Relaxed structures: BaPtSi3

A uniaxial stress strained BaPtSi3 along [001]. Positive strain is tensile. Indices refer to the conventional cell of the ordered crystal (I4mm). The atoms and the rest of the lattice relaxed, so that the only stress is the imposed one.

BaPtSi3 (I4mm), relaxed in RPBE (GPAW):
{"group": "I4mm", "cell": {"a": 4.481, "c": 10.198}, "sites": [["Ba", "2a", 0, 0, 0.3985], ["Pt", "2a", 0, 0, 0.75], ["Si", "2a", 0, 0, 0.0072], ["Si", "4b", 0, 0.5, 0.1428]]}

BaPtSi3 (I4mm), -0.5% uniaxial strain along [001], relaxed in PBEsol (our DFT code):
{"group": "I4mm", "cell": {"a": 4.39, "c": 9.927}, "sites": [["Ba", "2a", 0, 0, 0.3997], ["Pt", "2a", 0, 0, 0.7516], ["Si", "2a", 0, 0, 0.0038], ["Si", "4b", 0, 0.5, 0.1431]]}

BaPtSi3 (I4mm), -0.5% uniaxial strain along [001], relaxed in RPBE (GPAW):
{"group": "I4mm", "cell": {"a": 4.487, "c": 10.148}, "sites": [["Ba", "2a", 0, 0, 0.3982], ["Pt", "2a", 0, 0, 0.7501], ["Si", "2a", 0, 0, 0.0073], ["Si", "4b", 0, 0.5, 0.1428]]}

BaPtSi3 (I4mm), -1% uniaxial strain along [001], relaxed in PBEsol (our DFT code):
{"group": "I4mm", "cell": {"a": 4.396, "c": 9.877}, "sites": [["Ba", "2a", 0, 0, 0.3994], ["Pt", "2a", 0, 0, 0.7515], ["Si", "2a", 0, 0, 0.0041], ["Si", "4b", 0, 0.5, 0.1431]]}

BaPtSi3 (I4mm), -1% uniaxial strain along [001], relaxed in RPBE (GPAW):
{"group": "I4mm", "cell": {"a": 4.494, "c": 10.097}, "sites": [["Ba", "2a", 0, 0, 0.398], ["Pt", "2a", 0, 0, 0.7502], ["Si", "2a", 0, 0, 0.0074], ["Si", "4b", 0, 0.5, 0.1428]]}

BaPtSi3 (I4mm), -1.5% uniaxial strain along [001], relaxed in PBEsol (our DFT code):
{"group": "I4mm", "cell": {"a": 4.403, "c": 9.827}, "sites": [["Ba", "2a", 0, 0, 0.399], ["Pt", "2a", 0, 0, 0.7515], ["Si", "2a", 0, 0, 0.0045], ["Si", "4b", 0, 0.5, 0.1431]]}

BaPtSi3 (I4mm), -1.5% uniaxial strain along [001], relaxed in RPBE (GPAW):
{"group": "I4mm", "cell": {"a": 4.5, "c": 10.046}, "sites": [["Ba", "2a", 0, 0, 0.3977], ["Pt", "2a", 0, 0, 0.7503], ["Si", "2a", 0, 0, 0.0076], ["Si", "4b", 0, 0.5, 0.1428]]}

BaPtSi3 (I4mm), -1.5% uniaxial strain along [001], relaxed in r2SCAN (our DFT code):
{"group": "I4mm", "cell": {"a": 4.441, "c": 9.936}, "sites": [["Ba", "2a", 0, 0, 0.3984], ["Pt", "2a", 0, 0, 0.7501], ["Si", "2a", 0, 0, 0.0058], ["Si", "4b", 0, 0.5, 0.1434]]}

BaPtSi3 (I4mm), -1.5% uniaxial strain along [001], other dimensions held, relaxed in PBEsol (our DFT code):
{"group": "I4mm", "cell": {"a": 4.383, "c": 9.827}, "sites": [["Ba", "2a", 0, 0, 0.3992], ["Pt", "2a", 0, 0, 0.7519], ["Si", "2a", 0, 0, 0.0043], ["Si", "4b", 0, 0.5, 0.1429]]}

BaPtSi3 (I4mm), -1.5% uniaxial strain along [001], other dimensions held, relaxed in RPBE (GPAW):
{"group": "I4mm", "cell": {"a": 4.481, "c": 10.046}, "sites": [["Ba", "2a", 0, 0, 0.3979], ["Pt", "2a", 0, 0, 0.7506], ["Si", "2a", 0, 0, 0.0074], ["Si", "4b", 0, 0.5, 0.1427]]}
